Relaxed structures: NaYF4

The amount of O in NaYF4 was varied, by putting it in place of one F atom (10-fold site) in cells of 24 and 6 atoms. In each cell the atoms and the lattice relaxed.

O substituting for F (10-fold site) in NaYF4 (R-3m), 6.25% O, spin-polarized, relaxed in PBE (VASP) (doubtful):
{"group": "R3m", "cell": {"a": 7.912, "c": 19.185}, "sites": [["F", "3a", 0, 0, 0.1345], ["F", "3a", 0, 0, 0.3845], ["F", "3a", 0, 0, 0.6106], ["F", "9b", 0.0068, 0.5034, 0.8634], ["F", "9b", 0.0097, 0.5049, 0.138], ["F", "9b", 0.0105, 0.5053, 0.3882], ["F", "9b", 0.02, 0.51, 0.6131], ["Na", "3a", 0, 0, 0.0046], ["Na", "9b", 0.1705, 0.3411, 0.3341], ["O", "3a", 0, 0, 0.8554], ["Y", "3a", 0, 0, 0.4982], ["Y", "9b", 0.1669, 0.3337, 0.8339]]}

O substituting for F (10-fold site) in NaYF4 (R-3m), 25% O, spin-polarized, relaxed in PBE (VASP) (doubtful):
6
Lattice="0 -3.4273 -1.9787 0 3.4273 -1.9787 6.496 1.1424 1.9787" pbc="T T T"
F 1.057 -1.142 -1.979
Y 3.246 -1.142 -1.979
F 3.925 1.142 -1.979
Na 6.366 1.142 -1.979
O 2.707 0 0
F 5.434 2.285 0
